Relaxed structures: PtOF2

In a sheet of PtOF2, one F atom in 16 (2-fold site) was replaced by Cl or Se. All runs used one cell of 32 atoms, in which the atoms and the in-plane lattice relaxed.

A sheet of PtOF2, relaxed in HSE06:
32
Lattice="4.9548 4.906 0 -4.9548 4.906 0 0 0 18.8104" pbc="T T F"
F -0.593 1.713 6.556
F -3.07 5.646 6.556
F 1.885 5.646 6.556
F -0.593 6.619 6.556
F 1.607 3.271 7.441
F -0.87 4.088 7.441
F 4.084 4.088 7.441
F 1.607 8.177 7.441
Pt -0.027 2.418 8.195
Pt -2.504 4.941 8.195
Pt 2.45 4.941 8.195
Pt -0.027 7.324 8.195
O 0.748 0.756 8.885
O 0.748 5.662 8.885
O -1.729 6.603 8.885
O 3.226 6.603 8.885
O 0.748 3.209 9.925
O -1.729 4.15 9.925
O 3.226 4.15 9.925
O 0.748 8.115 9.925
Pt -2.504 2.488 10.616
Pt 2.45 2.488 10.616
Pt -0.027 4.871 10.616
Pt -0.027 9.777 10.616
F -0.87 1.635 11.37
F -3.348 5.724 11.37
F 1.607 5.724 11.37
F -0.87 6.541 11.37
F -3.07 3.193 12.254
F 1.885 3.193 12.254
F -0.593 4.166 12.254
F -0.593 9.072 12.254

A sheet of PtOF2, relaxed in PBEsol:
32
Lattice="4.9622 4.901 0 -4.9622 4.901 0 0 0 18.8104" pbc="T T F"
F -0.603 1.698 6.561
F -3.084 5.653 6.561
F 1.878 5.653 6.561
F -0.603 6.599 6.561
F 1.627 3.269 7.413
F -0.854 4.082 7.413
F 4.108 4.082 7.413
F 1.627 8.17 7.413
Pt -0.002 2.415 8.205
Pt -2.483 4.937 8.205
Pt 2.479 4.937 8.205
Pt -0.002 7.316 8.205
O -1.765 1.76 8.846
O -4.246 5.592 8.846
O 0.716 5.592 8.846
O -1.765 6.661 8.846
O 0.716 3.141 9.964
O -1.765 4.21 9.964
O 3.197 4.21 9.964
O 0.716 8.042 9.964
Pt -2.483 2.486 10.606
Pt 2.479 2.486 10.606
Pt -0.002 4.866 10.606
Pt -0.002 9.767 10.606
F -0.854 1.632 11.398
F -3.335 5.72 11.398
F 1.627 5.72 11.398
F -0.854 6.533 11.398
F -3.084 3.203 12.249
F 1.878 3.203 12.249
F -0.603 4.149 12.249
F -0.603 9.05 12.249

A sheet of PtOF2, relaxed in r2SCAN:
32
Lattice="4.9623 4.9132 0 -4.9623 4.9132 0 0 0 18.8104" pbc="T T F"
F -0.611 1.703 6.549
F -3.092 5.667 6.549
F 1.87 5.667 6.549
F -0.611 6.616 6.549
F 1.627 3.271 7.41
F -0.854 4.098 7.41
F 4.109 4.098 7.41
F 1.627 8.184 7.41
Pt -0.013 2.42 8.189
Pt -2.494 4.95 8.189
Pt 2.468 4.95 8.189
Pt -0.013 7.333 8.189
O -1.747 1.733 8.867
O -4.228 5.637 8.867
O 0.734 5.637 8.867
O -1.747 6.646 8.867
O 0.734 3.181 9.943
O -1.747 4.189 9.943
O 3.215 4.189 9.943
O 0.734 8.094 9.943
Pt -2.494 2.493 10.622
Pt 2.468 2.493 10.622
Pt -0.013 4.877 10.622
Pt -0.013 9.79 10.622
F -0.854 1.642 11.401
F -3.335 5.728 11.401
F 1.627 5.728 11.401
F -0.854 6.555 11.401
F -3.092 3.21 12.261
F 1.87 3.21 12.261
F -0.611 4.16 12.261
F -0.611 9.073 12.261

A sheet of PtOF2, relaxed in r2SCAN+D3(BJ)-ATM:
32
Lattice="4.9517 4.9027 0 -4.9517 4.9027 0 0 0 18.8104" pbc="T T F"
F -0.612 1.7 6.549
F -3.088 5.654 6.549
F 1.864 5.654 6.549
F -0.612 6.602 6.549
F 1.627 3.262 7.407
F -0.849 4.092 7.407
F 4.103 4.092 7.407
F 1.627 8.164 7.407
Pt -0.013 2.415 8.188
Pt -2.488 4.939 8.188
Pt 2.463 4.939 8.188
Pt -0.013 7.318 8.188
O -1.745 1.731 8.867
O -4.221 5.623 8.867
O 0.731 5.623 8.867
O -1.745 6.634 8.867
O 0.731 3.171 9.943
O -1.745 4.183 9.943
O 3.207 4.183 9.943
O 0.731 8.074 9.943
Pt -2.488 2.487 10.622
Pt 2.463 2.487 10.622
Pt -0.013 4.867 10.622
Pt -0.013 9.769 10.622
F -0.849 1.641 11.403
F -3.324 5.713 11.403
F 1.627 5.713 11.403
F -0.849 6.544 11.403
F -3.088 3.203 12.262
F 1.864 3.203 12.262
F -0.612 4.151 12.262
F -0.612 9.054 12.262

Se substituting for F (2-fold site) in a sheet of PtOF2, 1 in 16, spin-polarized, relaxed in HSE06:
32
Lattice="5.0337 4.9699 0 -4.9693 4.9041 0 0 0 18.8104" pbc="T T F"
F 1.889 5.73 6.493
F -0.574 1.739 6.555
F -3.066 5.663 6.567
F -0.609 6.667 6.56
F 4.126 4.145 7.396
F 1.628 8.265 7.444
F 1.628 3.314 7.454
F -0.866 4.101 7.459
Pt 2.491 5.01 8.136
Pt -0.01 2.432 8.2
Pt -2.508 4.955 8.204
Pt -0.009 7.377 8.182
O 0.781 5.702 8.846
O 3.28 6.691 8.825
O 0.755 0.757 8.887
O -1.707 6.613 8.896
O 3.262 4.234 9.786
O 0.831 8.168 9.895
O 0.757 3.19 9.953
O -1.75 4.196 9.973
Pt 2.516 2.526 10.621
Pt 0.028 4.899 10.566
Pt 2.536 7.431 10.56
Pt 0.052 9.817 10.612
F 1.68 5.752 11.28
F -0.734 6.628 11.3
F -0.889 1.616 11.354
Se -3.246 5.637 11.987
F -0.544 4.226 12.235
F -0.581 9.055 12.223
F -3.042 3.114 12.255
F 1.968 3.329 12.263

Se substituting for F (2-fold site) in a sheet of PtOF2, 1 in 16, spin-polarized, relaxed in PBEsol:
32
Lattice="5.0473 4.9703 0 -4.9789 4.9005 0 0 0 18.8104" pbc="T T F"
F 1.884 5.749 6.5
F -0.591 1.731 6.566
F -3.078 5.67 6.578
F -0.627 6.656 6.57
F 1.641 3.327 7.424
F -0.848 4.104 7.441
F 4.142 4.151 7.37
F 1.65 8.266 7.424
Pt 2.512 5.021 8.148
Pt 0.016 2.429 8.216
Pt -2.489 4.955 8.223
Pt 0.012 7.381 8.194
O -1.792 1.782 8.789
O -4.269 5.583 8.837
O 0.751 5.647 8.809
O -1.754 6.686 8.852
O 3.263 4.274 9.808
O 0.801 8.108 9.926
O 0.741 3.133 9.986
O -1.785 4.257 10.014
Pt -2.475 2.464 10.554
Pt 2.541 2.512 10.613
Pt 0.057 4.9 10.561
Pt 0.081 9.816 10.599
F 1.717 5.746 11.31
F -0.708 6.629 11.326
F -0.862 1.626 11.386
Se -3.202 5.589 11.95
F -0.551 4.227 12.241
F -0.591 9.038 12.21
F -3.047 3.154 12.258
F 1.947 3.28 12.285

Se substituting for F (2-fold site) in a sheet of PtOF2, 1 in 16, spin-polarized, relaxed in r2SCAN:
32
Lattice="5.0412 4.9784 0 -4.9803 4.9161 0 0 0 18.8104" pbc="T T F"
F 1.869 5.758 6.49
F -0.594 1.733 6.552
F -3.091 5.691 6.565
F -0.639 6.666 6.561
F 1.648 3.318 7.428
F -0.849 4.117 7.436
F 4.139 4.155 7.364
F 1.638 8.28 7.409
Pt 2.504 5.027 8.133
Pt 0.006 2.434 8.2
Pt -2.502 4.966 8.202
Pt -0.003 7.393 8.179
O -1.781 1.767 8.799
O 0.767 5.686 8.831
O -4.256 5.625 8.852
O -1.732 6.658 8.884
O 3.268 4.262 9.794
O 0.826 8.169 9.9
O 0.745 3.159 9.976
O -1.767 4.233 9.991
Pt -2.489 2.468 10.567
Pt 2.532 2.529 10.633
Pt 0.041 4.906 10.572
Pt 0.067 9.839 10.619
F 1.703 5.757 11.306
F -0.708 6.651 11.321
F -0.88 1.622 11.389
Se -3.235 5.643 12
F -0.559 4.222 12.245
F -0.6 9.059 12.225
F -3.057 3.121 12.273
F 1.957 3.361 12.271

Se substituting for F (2-fold site) in a sheet of PtOF2, 1 in 16, spin-polarized, relaxed in r2SCAN+D3(BJ)-ATM:
32
Lattice="5.0307 4.9682 0 -4.9701 4.9061 0 0 0 18.8104" pbc="T T F"
F 1.86 5.745 6.49
F -0.597 1.731 6.552
F -3.087 5.681 6.564
F -0.642 6.652 6.561
F 1.651 3.306 7.43
F -0.842 4.114 7.436
F 4.133 4.149 7.361
F 1.635 8.263 7.404
Pt 2.498 5.017 8.132
Pt 0.005 2.429 8.199
Pt -2.498 4.956 8.2
Pt -0.003 7.379 8.177
O -1.78 1.768 8.797
O 0.769 5.678 8.836
O -4.251 5.612 8.85
O -1.722 6.639 8.893
O 3.262 4.255 9.793
O 0.827 8.154 9.895
O 0.742 3.151 9.976
O -1.765 4.225 9.99
Pt -2.484 2.461 10.568
Pt 2.527 2.525 10.633
Pt 0.04 4.896 10.573
Pt 0.067 9.82 10.619
F 1.703 5.739 11.309
F -0.702 6.642 11.323
F -0.876 1.62 11.392
Se -3.222 5.627 11.997
F -0.564 4.212 12.245
F -0.599 9.042 12.226
F -3.055 3.112 12.272
F 1.945 3.354 12.27
